Relaxed structures: Sr2Ti2O5

One point defect at a time was put into Sr2Ti2O5: Sr vacancy (8-fold site); Sr interstitial; C interstitial. The perfect cell has 36 atoms. Its lattice was held, and the atoms relaxed.

A neutral Sr vacancy (8-fold site) in Sr2Ti2O5 (P4/mmm), 36-atom cell, relaxed in r2SCAN:
{"group": "I4/mmm", "cell": {"a": 7.838, "c": 15.249}, "sites": [["O", "8f", 0.25, 0.25, 0.25], ["O", "16n", 0, 0.2492, 0.1141], ["O", "16n", 0, 0.2557, 0.3806], ["Sr", "2a", 0, 0, 0], ["Sr", "4c", 0, 0.5, 0], ["Sr", "4d", 0, 0.5, 0.25], ["Sr", "4e", 0, 0, 0.25], ["Ti", "16m", 0.2459, 0.2459, 0.3764]]}

A neutral Sr vacancy (8-fold site) in Sr2Ti2O5 (P4/mmm), 36-atom cell, relaxed in PBEsol:
{"group": "I4/mmm", "cell": {"a": 7.814, "c": 15.064}, "sites": [["O", "8f", 0.25, 0.25, 0.25], ["O", "16n", 0, 0.2492, 0.1136], ["O", "16n", 0, 0.2555, 0.3813], ["Sr", "2a", 0, 0, 0], ["Sr", "4c", 0, 0.5, 0], ["Sr", "4d", 0, 0.5, 0.25], ["Sr", "4e", 0, 0, 0.252], ["Ti", "16m", 0.2465, 0.2465, 0.3765]]}

A neutral Sr interstitial in Sr2Ti2O5 (P4/mmm), 36-atom cell, relaxed in r2SCAN:
{"group": "Imm2", "cell": {"a": 7.838, "b": 15.249, "c": 7.838}, "sites": [["O", "4d", 0, 0.1147, 0.755], ["O", "4d", 0, 0.1166, 0.2509], ["O", "4d", 0, 0.2428, 0.4754], ["O", "4d", 0, 0.245, 0.006], ["O", "4d", 0, 0.3596, 0.7441], ["O", "4d", 0, 0.3812, 0.2415], ["O", "8e", 0.2395, 0.3914, 0.5072], ["O", "8e", 0.2498, 0.3814, 0.0032], ["Sr", "2b", 0, 0.5, 0.6279], ["Sr", "4c", 0.2015, 0, 0.2867], ["Sr", "4c", 0.2493, 0.5, 0.2467], ["Sr", "8e", 0.2481, 0.2458, 0.2401], ["Ti", "4d", 0, 0.1183, 0.512], ["Ti", "4d", 0, 0.1189, 0.0026], ["Ti", "4d", 0, 0.3587, 0.4788], ["Ti", "4d", 0, 0.3754, 0.9916]]}

A neutral Sr interstitial in Sr2Ti2O5 (P4/mmm), 36-atom cell, relaxed in PBEsol:
{"group": "Imm2", "cell": {"a": 7.814, "b": 15.064, "c": 7.814}, "sites": [["O", "4d", 0, 0.1135, 0.7555], ["O", "4d", 0, 0.1159, 0.251], ["O", "4d", 0, 0.2419, 0.474], ["O", "4d", 0, 0.2453, 0.0051], ["O", "4d", 0, 0.3594, 0.7439], ["O", "4d", 0, 0.3811, 0.2408], ["O", "8e", 0.2406, 0.3907, 0.508], ["O", "8e", 0.2496, 0.3822, 0.0038], ["Sr", "2b", 0, 0.5, 0.6275], ["Sr", "4c", 0.2031, 0, 0.2864], ["Sr", "4c", 0.2483, 0.5, 0.2481], ["Sr", "8e", 0.2479, 0.2458, 0.2392], ["Ti", "4d", 0, 0.1171, 0.5127], ["Ti", "4d", 0, 0.1194, 0.0033], ["Ti", "4d", 0, 0.3589, 0.4783], ["Ti", "4d", 0, 0.376, 0.9915]]}

A neutral C interstitial in Sr2Ti2O5 (P4/mmm), 36-atom cell, relaxed in r2SCAN:
{"group": "Imm2", "cell": {"a": 7.838, "b": 15.249, "c": 7.838}, "sites": [["C", "2b", 0, 0.5, 0.503], ["O", "4d", 0, 0.1073, 0.2541], ["O", "4d", 0, 0.1073, 0.7519], ["O", "4d", 0, 0.24, 0.5031], ["O", "4d", 0, 0.25, 0.003], ["O", "4d", 0, 0.3712, 0.2474], ["O", "4d", 0, 0.3712, 0.7587], ["O", "8e", 0.2444, 0.1288, 0.0031], ["O", "8e", 0.249, 0.1073, 0.503], ["Sr", "4c", 0.2423, 0.5, 0.7454], ["Sr", "4c", 0.2423, 0.5, 0.2608], ["Sr", "8e", 0.25, 0.25, 0.7531], ["Ti", "4d", 0, 0.1227, 0.5031], ["Ti", "4d", 0, 0.1236, 0.003], ["Ti", "4d", 0, 0.3761, 0.003], ["Ti", "4d", 0, 0.3792, 0.503]]}

A neutral C interstitial in Sr2Ti2O5 (P4/mmm), 36-atom cell, relaxed in PBEsol:
{"group": "Imm2", "cell": {"a": 7.814, "b": 15.064, "c": 7.814}, "sites": [["C", "2b", 0, 0.5, 0.5031], ["O", "4d", 0, 0.1064, 0.253], ["O", "4d", 0, 0.1066, 0.753], ["O", "4d", 0, 0.2392, 0.5027], ["O", "4d", 0, 0.25, 0.0033], ["O", "4d", 0, 0.3715, 0.7584], ["O", "4d", 0, 0.3717, 0.2476], ["O", "8e", 0.2446, 0.1284, 0.003], ["O", "8e", 0.25, 0.3935, 0.003], ["Sr", "4c", 0.241, 0.5, 0.7441], ["Sr", "4c", 0.241, 0.5, 0.2621], ["Sr", "8e", 0.2499, 0.25, 0.2531], ["Ti", "4d", 0, 0.12, 0.503], ["Ti", "4d", 0, 0.1237, 0.0031], ["Ti", "4d", 0, 0.3761, 0.0031], ["Ti", "4d", 0, 0.3773, 0.5031]]}
